Relaxed structures: ZrSc3N4

In ZrSc3N4, one N atom in 16 (next to 6 Sc) was replaced by C or P. All runs used one cell of 32 atoms, in which the atoms and the lattice relaxed.

ZrSc3N4 (Pm-3m), relaxed in r2SCAN (VASP):
{"group": "Pm-3m", "cell": {"a": 4.525}, "sites": [["N", "1b", 0.5, 0.5, 0.5], ["N", "3d", 0, 0, 0.5], ["Sc", "3c", 0, 0.5, 0.5], ["Zr", "1a", 0, 0, 0]]}

C substituting for N (next to 6 Sc) in ZrSc3N4 (Pm-3m), 1 in 16, relaxed in r2SCAN (VASP):
{"group": "Im-3m", "cell": {"a": 9.071}, "sites": [["C", "2a", 0, 0, 0], ["N", "6b", 0, 0, 0.5], ["N", "24h", 0, 0.2514, 0.2514], ["Sc", "12d", 0, 0.25, 0.5], ["Sc", "12e", 0, 0, 0.2495], ["Zr", "8c", 0.25, 0.25, 0.25]]}

C substituting for N (next to 6 Sc) in ZrSc3N4 (Pm-3m), 1 in 16, relaxed in PBEsol (Quantum ESPRESSO):
{"group": "Im-3m", "cell": {"a": 8.986}, "sites": [["C", "2a", 0, 0, 0], ["N", "6b", 0, 0, 0.5], ["N", "24h", 0, 0.2513, 0.2513], ["Sc", "12d", 0, 0.25, 0.5], ["Sc", "12e", 0, 0, 0.25], ["Zr", "8c", 0.25, 0.25, 0.25]]}

P substituting for N (next to 6 Sc) in ZrSc3N4 (Pm-3m), 1 in 16, relaxed in r2SCAN (VASP):
{"group": "Im-3m", "cell": {"a": 9.155}, "sites": [["N", "6b", 0, 0, 0.5], ["N", "24h", 0, 0.2525, 0.2525], ["P", "2a", 0, 0, 0], ["Sc", "12d", 0, 0.25, 0.5], ["Sc", "12e", 0, 0, 0.2651], ["Zr", "8c", 0.25, 0.25, 0.25]]}

P substituting for N (next to 6 Sc) in ZrSc3N4 (Pm-3m), 1 in 16, relaxed in PBEsol (Quantum ESPRESSO):
{"group": "Im-3m", "cell": {"a": 9.067}, "sites": [["N", "6b", 0, 0, 0.5], ["N", "24h", 0, 0.2523, 0.2523], ["P", "2a", 0, 0, 0], ["Sc", "12d", 0, 0.25, 0.5], ["Sc", "12e", 0, 0, 0.2652], ["Zr", "8c", 0.25, 0.25, 0.25]]}
